Crystal record: SrMn2Sn2 (I4/mmm)

This crystal was built from BaMn2Sn2 (I4/mmm) by replacing Ba by Sr.

Our DFT code relaxed the cell in PBEsol, with our DFT code's soft PAW datasets, plane waves to 420 eV, Gaussian smearing of 0.1 eV. A copy was also relaxed with the hybrid HSE06 (our DFT code) and the machine-learned potential PET-OMat-S.

Computing times, on virtual CPUs of a shared AMD EPYC server
Method | k-points | One run
PBEsol (our DFT code) | 8×8×8 | 90 s on 1 CPU
r2SCAN (VASP) | 8×8×8 | not given
SCAN+rVV10 (VASP) | 8×8×8 | not given
HSE06 (our DFT code) | 7×7×7 | 80 s on 8 CPUs
PET-OMat-S | n/a | under 1 s on 1 CPU
PBEsol+DMFT (w2dynamics) | 8×8×8 | not given
One run is the wall time to compute the 5-atom cell from scratch, at fixed geometry with those k-points, plus any analysis of its bands, orbitals and charges, which differs between methods. DMFT's k-points and times are for primitive cells, which can have fewer atoms, and one run covers its bands and all the iterations of its loop.

The formation energy's elemental references include antiferromagnetic fcc Mn. HSE06 tends to make a metal's bands too wide and its moments too large, so a GGA is often nearer to measurement. The density of states is a broadened average over interpolated bands, and can be 20% or more from the value at the Fermi level itself. Bulk SrMn2Sn2 was computed with one antiparallel order, which can lower its symmetry. At its relaxed geometry under PBEsol, the parallel order ends about 150 meV per magnetic atom higher, and no other order was tried.

The crystal is tetragonal (I4/mmm). Its primitive cell in POSCAR format:
SrMn2Sn2
1.0
-4.4496 0 0
0 0 -4.4496
2.2248 -5.7826 2.2248
Mn Sn Sr
2 2 1
Direct
0.75 0.25 0.5
0.25 0.75 0.5
0.6254 0.6254 0.2508
0.3746 0.3746 0.7492
0 0 0

At 0 K, PBEsol finds it unstable against strain, though r2SCAN in the program VASP finds no imaginary vibration at the zone centre.

Property | Method and value
Formation energy (eV/atom) | PBEsol gives −0.133, HSE06 gives −0.403, PET-OMat-S gives −0.138
Volume per atom (Å³) | PBEsol gives 22.90, HSE06 gives 26.02, PET-OMat-S gives 24.74
Density of states at E_F (states/eV per atom) | PBEsol gives 0.49, HSE06 gives 0.16
Highest phonon at Γ (cm⁻¹) | PBEsol gives 219, HSE06 gives 197, PET-OMat-S gives 198

It has no band gap in PBEsol, and the states at the Fermi level are mainly Mn d. It has none in HSE06 either. r2SCAN-L in the program VASP has no result, as it failed a test of convergence. Dynamical mean-field theory (PBEsol+DMFT in w2dynamics; U = 6 eV and J = 0.76 eV on Mn d) describes the paramagnet at 600 K. Such results depend on U and J. The paramagnet is a bad metal, in which d electrons of Mn scatter too strongly to form quasiparticles, so it has no mass enhancement. It has unscreened d moments of up to 3.5 μB.